Relaxed structures: VCl2

Biaxial strain was applied to VCl2 in the (001) plane. Positive strain is tensile. The atoms and the rest of the lattice relaxed, so that the only stress is the imposed one.

VCl2 (C2/m), -1% biaxial strain in the (001) plane, spin-polarized, relaxed in PBE+D3(BJ) (VASP):
{"group": "C2/m", "cell": {"a": 5.768, "b": 3.545, "c": 5.872, "beta": 92.22}, "sites": [["Cl", "4i", 0.1665, 0.5, 0.2437], ["V", "2a", 0, 0, 0]]}

VCl2 (C2/m), -2% biaxial strain in the (001) plane, spin-polarized, relaxed in PBE+D3(BJ) (VASP):
{"group": "C2/m", "cell": {"a": 5.71, "b": 3.509, "c": 5.917, "beta": 92.27}, "sites": [["Cl", "4i", 0.1668, 0.5, 0.2446], ["V", "2a", 0, 0, 0]]}

VCl2 (C2/m), -3% biaxial strain in the (001) plane, spin-polarized, relaxed in PBE+D3(BJ) (VASP):
{"group": "C2/m", "cell": {"a": 5.651, "b": 3.473, "c": 5.962, "beta": 92.28}, "sites": [["Cl", "4i", 0.167, 0.5, 0.2456], ["V", "2a", 0, 0, 0]]}

VCl2 (C2/m), -3% biaxial strain in the (001) plane, other dimensions held, spin-polarized, relaxed in PBE+D3(BJ) (VASP):
{"group": "C2/m", "cell": {"a": 5.651, "b": 3.473, "c": 5.825, "beta": 92.1}, "sites": [["Cl", "4i", 0.1661, 0.5, 0.25], ["V", "2a", 0, 0, 0]]}
